Relaxed structures: Pt2TeSe3

Biaxial strain was applied to Pt2TeSe3 in the (001) plane. Positive strain is tensile. Indices refer to the conventional cell of the ordered crystal (P2/m). On the hexagonal axes of the simpler crystal in which Te and Se aren't told apart, (001) is of the type {0001}. The atoms and the rest of the lattice relaxed, so that the only stress is the imposed one.

Pt2TeSe3 (P2/m), relaxed in r2SCAN+D3(BJ) (VASP):
{"group": "P2/m", "cell": {"a": 6.603, "b": 3.815, "c": 10.398, "beta": 90.75}, "sites": [["Pt", "2m", 0.0075, 0, 0.7394], ["Pt", "2n", 0.4994, 0.5, 0.2596], ["Se", "2m", 0.337, 0, 0.6124], ["Se", "2n", 0.1666, 0.5, 0.379], ["Se", "2n", 0.1725, 0.5, 0.8591], ["Te", "2m", 0.3263, 0, 0.1218]]}

Pt2TeSe3 (P2/m), -1% biaxial strain in the (001) plane, relaxed in r2SCAN+D3(BJ) (VASP):
{"group": "P2/m", "cell": {"a": 6.537, "b": 3.777, "c": 10.671, "beta": 90.78}, "sites": [["Pt", "2m", 0.0083, 0, 0.7377], ["Pt", "2n", 0.4987, 0.5, 0.2612], ["Se", "2m", 0.3375, 0, 0.6123], ["Se", "2n", 0.166, 0.5, 0.3793], ["Se", "2n", 0.1732, 0.5, 0.8564], ["Te", "2m", 0.3251, 0, 0.1245]]}

Pt2TeSe3 (P2/m), -1% biaxial strain in the (001) plane, relaxed in PBE+D3(BJ) (VASP) (doubtful: it relaxed to a cell whose proportions differ from the given one's by over 8%):
{"group": "P2/m", "cell": {"a": 6.592, "b": 3.81, "c": 9.928, "beta": 90.88}, "sites": [["Pt", "2m", 0.0078, 0, 0.7405], ["Pt", "2n", 0.4996, 0.5, 0.2585], ["Se", "2m", 0.336, 0, 0.6069], ["Se", "2n", 0.167, 0.5, 0.3847], ["Se", "2n", 0.1725, 0.5, 0.8673], ["Te", "2m", 0.3247, 0, 0.1137]]}

Pt2TeSe3 (P2/m), +1% biaxial strain in the (001) plane, relaxed in r2SCAN+D3(BJ) (VASP):
{"group": "P2/m", "cell": {"a": 6.669, "b": 3.853, "c": 10.179, "beta": 90.8}, "sites": [["Pt", "2m", 0.0071, 0, 0.7406], ["Pt", "2n", 0.4998, 0.5, 0.2586], ["Se", "2m", 0.3364, 0, 0.6124], ["Se", "2n", 0.1671, 0.5, 0.3788], ["Se", "2n", 0.1724, 0.5, 0.8608], ["Te", "2m", 0.3268, 0, 0.1202]]}

Pt2TeSe3 (P2/m), +1% biaxial strain in the (001) plane, relaxed in PBE+D3(BJ) (VASP):
{"group": "P2/m", "cell": {"a": 6.726, "b": 3.887, "c": 9.661, "beta": 90.88}, "sites": [["Pt", "2m", 0.0075, 0, 0.7416], ["Pt", "2n", 0.5, 0.5, 0.7419], ["Se", "2m", 0.3354, 0, 0.608], ["Se", "2n", 0.1671, 0.5, 0.3835], ["Se", "2n", 0.1727, 0.5, 0.8674], ["Te", "2m", 0.3257, 0, 0.1143]]}

Pt2TeSe3 (P2/m), +2% biaxial strain in the (001) plane, relaxed in r2SCAN+D3(BJ) (VASP):
{"group": "P2/m", "cell": {"a": 6.735, "b": 3.891, "c": 10.0, "beta": 90.82}, "sites": [["Pt", "2m", 0.0069, 0, 0.7415], ["Pt", "2n", 0.4999, 0.5, 0.7419], ["Se", "2m", 0.336, 0, 0.6126], ["Se", "2n", 0.1673, 0.5, 0.3785], ["Se", "2n", 0.1726, 0.5, 0.8618], ["Te", "2m", 0.3273, 0, 0.1194]]}

Pt2TeSe3 (P2/m), +2% biaxial strain in the (001) plane, relaxed in PBE+D3(BJ) (VASP):
{"group": "P2/m", "cell": {"a": 6.792, "b": 3.925, "c": 9.536, "beta": 90.9}, "sites": [["Pt", "2m", 0.0073, 0, 0.742], ["Pt", "2n", 0.4998, 0.5, 0.742], ["Se", "2m", 0.3351, 0, 0.6085], ["Se", "2n", 0.1673, 0.5, 0.3829], ["Se", "2n", 0.1728, 0.5, 0.8673], ["Te", "2m", 0.326, 0, 0.1146]]}

Pt2TeSe3 (P2/m), +2% biaxial strain in the (001) plane, other dimensions held, relaxed in r2SCAN+D3(BJ) (VASP):
{"group": "P2/m", "cell": {"a": 6.735, "b": 3.891, "c": 10.401, "beta": 90.77}, "sites": [["Pt", "2m", 0.0073, 0, 0.7397], ["Pt", "2n", 0.4996, 0.5, 0.2598], ["Se", "2m", 0.3368, 0, 0.6151], ["Se", "2n", 0.1667, 0.5, 0.376], ["Se", "2n", 0.1731, 0.5, 0.8559], ["Te", "2m", 0.3272, 0, 0.1254]]}

Pt2TeSe3 (P2/m), +2% biaxial strain in the (001) plane, other dimensions held, relaxed in PBE+D3(BJ) (VASP):
{"group": "P2/m", "cell": {"a": 6.792, "b": 3.925, "c": 9.792, "beta": 90.9}, "sites": [["Pt", "2m", 0.0076, 0, 0.7418], ["Pt", "2n", 0.4998, 0.5, 0.2581], ["Se", "2m", 0.3358, 0, 0.6105], ["Se", "2n", 0.1671, 0.5, 0.3806], ["Se", "2n", 0.1735, 0.5, 0.8645], ["Te", "2m", 0.3261, 0, 0.1168]]}
